Trigonal AgCu2Al from first principles

This crystal was derived from AgCu2Sn (P3m1; itself made from Cu3Sn by substitution) by replacing Sn by Al.

We optimised the atoms and lattice with plane-wave PBE in GPAW, keeping the symmetry. For comparison we relaxed it with the machine-learned potential PET-MAD-S 1.6.

Computing times, on virtual CPUs of a shared server
Method | k-points | One run
PBE (GPAW) | 8×8×3 | 2.2 min on 4 CPUs
r2SCAN (VASP) | 8×8×3 | not given
PET-MAD-S 1.6 | n/a | under 1 s on 1 CPU
One run is the wall time to compute the 12-atom cell from scratch, at fixed geometry with those k-points, plus any analysis of its bands, orbitals and charges, which differs between methods.

A machine-learned potential finds that this structure, once disturbed, distorts and gains at least 37 meV per atom. The density of states is a broadened average over interpolated bands, and can be 20% or more from the value at the Fermi level itself. The orbitals' densities at the program's own Fermi level add up to more than the PBE density of states. Two such values in three are over 10% too low, and some by half.

data_AgCu2Al
_symmetry_space_group_name_H-M 'P3m1'
_symmetry_Int_Tables_number 156
_cell_length_a 4.281
_cell_length_b 4.281
_cell_length_c 10.775
_cell_angle_alpha 90
_cell_angle_beta 90
_cell_angle_gamma 120
loop_
_atom_site_label
_atom_site_fract_x
_atom_site_fract_y
_atom_site_fract_z
Cu1 0.3333 0.6667 0.1536
Cu2 0.6667 0.3333 0.1023
Cu3 0 0 0.4945
Cu4 0.6667 0.3333 0.5858
Cu5 0.3333 0.6667 0.4046
Cu6 0.3333 0.6667 0.9237
Ag1 0 0 0.2496
Ag2 0.6667 0.3333 0.8532
Ag3 0 0 0.7386
Al1 0 0 0.0034
Al2 0.6667 0.3333 0.3502
Al3 0.3333 0.6667 0.6406

Property | Method and value
Formation energy (eV/atom) | PBE gives −0.075, PET-MAD-S 1.6 gives −0.061
Volume per atom (Å³) | PBE gives 14.25, PET-MAD-S 1.6 gives 13.64
Bulk modulus (GPa) | PET-MAD-S 1.6 gives 120
Density of states within 0.4 eV of E_F (states/eV per atom) | PBE gives 0.25

It has no band gap in PBE.

At 0 K, PET-MAD-S 1.6 finds it unstable, with imaginary vibration in a supercell of 48 atoms (down to 38i cm⁻¹).